Relaxed structures: CrWO3

In CrWO3, every W atom was replaced by Nb or Mo. Each began in the structure of CrWO3, and the atoms and the lattice relaxed within its symmetry.

CrWO3 (R-3c), spin-polarized, unstable to distortion according to a learned potential, relaxed in PBEsol (GPAW):
{"group": "R-3c", "cell": {"a": 5.092, "c": 14.727}, "sites": [["Cr", "6a", 0, 0, 0.25], ["O", "18e", 0, 0.3909, 0.75], ["W", "6b", 0, 0, 0]]}

CrNbO3 (R-3c), spin-polarized, unstable to distortion according to a learned potential, relaxed in PBEsol (GPAW):
{"group": "R-3c", "cell": {"a": 5.231, "c": 14.411}, "sites": [["Cr", "6a", 0, 0, 0.25], ["Nb", "6b", 0, 0, 0], ["O", "18e", 0, 0.3823, 0.25]]}

CrMoO3 (R-3c), spin-polarized, unstable to distortion according to a learned potential, relaxed in PBEsol (GPAW) (doubtful):
{"group": "R-3c", "cell": {"a": 5.086, "c": 14.611}, "sites": [["Cr", "6a", 0, 0, 0.25], ["Mo", "6b", 0, 0, 0], ["O", "18e", 0, 0.3779, 0.25]]}
